Relaxed structures: W2MoReS8

Hydrostatic pressure was applied to W2MoReS8. The atoms and the lattice relaxed at each pressure.

W2MoReS8 (P3m1), at 2 GPa, relaxed in PBE+D3(BJ) (GPAW):
{"group": "P3m1", "cell": {"a": 3.127, "c": 23.568}, "sites": [["Mo", "1a", 0, 0, 0.1234], ["Re", "1c", "2/3", "1/3", 0.8757], ["S", "1a", 0, 0, 0.3074], ["S", "1a", 0, 0, 0.4416], ["S", "1a", 0, 0, 0.8091], ["S", "1a", 0, 0, 0.9425], ["S", "1c", "2/3", "1/3", 0.0567], ["S", "1c", "2/3", "1/3", 0.19], ["S", "1c", "2/3", "1/3", 0.5592], ["S", "1c", "2/3", "1/3", 0.6935], ["W", "1a", 0, 0, 0.6264], ["W", "1c", "2/3", "1/3", 0.3745]]}

W2MoReS8 (P3m1), at 4 GPa, relaxed in PBE+D3(BJ) (GPAW):
{"group": "P3m1", "cell": {"a": 3.109, "c": 23.234}, "sites": [["Mo", "1a", 0, 0, 0.1236], ["Re", "1c", "2/3", "1/3", 0.8756], ["S", "1a", 0, 0, 0.3063], ["S", "1a", 0, 0, 0.4427], ["S", "1a", 0, 0, 0.8078], ["S", "1a", 0, 0, 0.9437], ["S", "1c", "2/3", "1/3", 0.0559], ["S", "1c", "2/3", "1/3", 0.1913], ["S", "1c", "2/3", "1/3", 0.558], ["S", "1c", "2/3", "1/3", 0.6944], ["W", "1a", 0, 0, 0.6262], ["W", "1c", "2/3", "1/3", 0.3745]]}

W2MoReS8 (P3m1), at 8 GPa, relaxed in PBE+D3(BJ) (GPAW):
{"group": "P3m1", "cell": {"a": 3.079, "c": 22.765}, "sites": [["Mo", "1a", 0, 0, 0.1238], ["Re", "1c", "2/3", "1/3", 0.8755], ["S", "1a", 0, 0, 0.3048], ["S", "1a", 0, 0, 0.4442], ["S", "1a", 0, 0, 0.8061], ["S", "1a", 0, 0, 0.9454], ["S", "1c", "2/3", "1/3", 0.0545], ["S", "1c", "2/3", "1/3", 0.1929], ["S", "1c", "2/3", "1/3", 0.5563], ["S", "1c", "2/3", "1/3", 0.6959], ["W", "1a", 0, 0, 0.6261], ["W", "1c", "2/3", "1/3", 0.3745]]}
